Relaxed structures: Ga2NP

The N and P atoms of Ga2NP were arranged in different patterns on the sites that they share. All patterns used one cell of 16 atoms with 8 of these sites, and the atoms and the lattice relaxed.

Ga2NP (P3m1), P3m1 order with 25% unlike pairs, relaxed in PBE (VASP):
{"group": "P3m1", "cell": {"a": 3.561, "c": 11.729}, "sites": [["Ga", "1a", 0, 0, 0.2844], ["Ga", "1a", 0, 0, 0.714], ["Ga", "1c", "2/3", "1/3", 0.4985], ["Ga", "1c", "2/3", "1/3", 0.9984], ["N", "1a", 0, 0, 0.5452], ["N", "1c", "2/3", "1/3", 0.331], ["P", "1a", 0, 0, 0.0806], ["P", "1c", "2/3", "1/3", 0.7978]]}

Ga2NP (P3m1), P3m1 order with 50% unlike pairs, relaxed in PBE (VASP):
{"group": "P3m1", "cell": {"a": 3.552, "c": 5.909}, "sites": [["Ga", "1a", 0, 0, 0.4669], ["Ga", "1c", "2/3", "1/3", 0.0389], ["N", "1c", "2/3", "1/3", 0.3734], ["P", "1a", 0, 0, 0.8709]]}

Ga2NP (P3m1), P3m1 order with 38% unlike pairs, relaxed in PBE (VASP):
{"group": "P3m1", "cell": {"a": 3.556, "c": 23.546}, "sites": [["Ga", "1a", 0, 0, 0.1239], ["Ga", "1a", 0, 0, 0.3743], ["Ga", "1a", 0, 0, 0.6248], ["Ga", "1a", 0, 0, 0.874], ["Ga", "1c", "2/3", "1/3", 0.0165], ["Ga", "1c", "2/3", "1/3", 0.2677], ["Ga", "1c", "2/3", "1/3", 0.4815], ["Ga", "1c", "2/3", "1/3", 0.7322], ["N", "1a", 0, 0, 0.0399], ["N", "1a", 0, 0, 0.2907], ["N", "1c", "2/3", "1/3", 0.3974], ["N", "1c", "2/3", "1/3", 0.6484], ["P", "1a", 0, 0, 0.5234], ["P", "1a", 0, 0, 0.7741], ["P", "1c", "2/3", "1/3", 0.1661], ["P", "1c", "2/3", "1/3", 0.9151]]}

Ga2NP (P3m1), P3m1 order with 12% unlike pairs, relaxed in PBE (VASP):
{"group": "P3m1", "cell": {"a": 3.567, "c": 23.332}, "sites": [["Ga", "1a", 0, 0, 0.1423], ["Ga", "1a", 0, 0, 0.3567], ["Ga", "1a", 0, 0, 0.6073], ["Ga", "1a", 0, 0, 0.8915], ["Ga", "1c", "2/3", "1/3", 0.0349], ["Ga", "1c", "2/3", "1/3", 0.2494], ["Ga", "1c", "2/3", "1/3", 0.465], ["Ga", "1c", "2/3", "1/3", 0.7493], ["N", "1a", 0, 0, 0.0579], ["N", "1a", 0, 0, 0.2724], ["N", "1c", "2/3", "1/3", 0.1651], ["N", "1c", "2/3", "1/3", 0.3802], ["P", "1a", 0, 0, 0.5067], ["P", "1a", 0, 0, 0.7904], ["P", "1c", "2/3", "1/3", 0.6485], ["P", "1c", "2/3", "1/3", 0.9324]]}
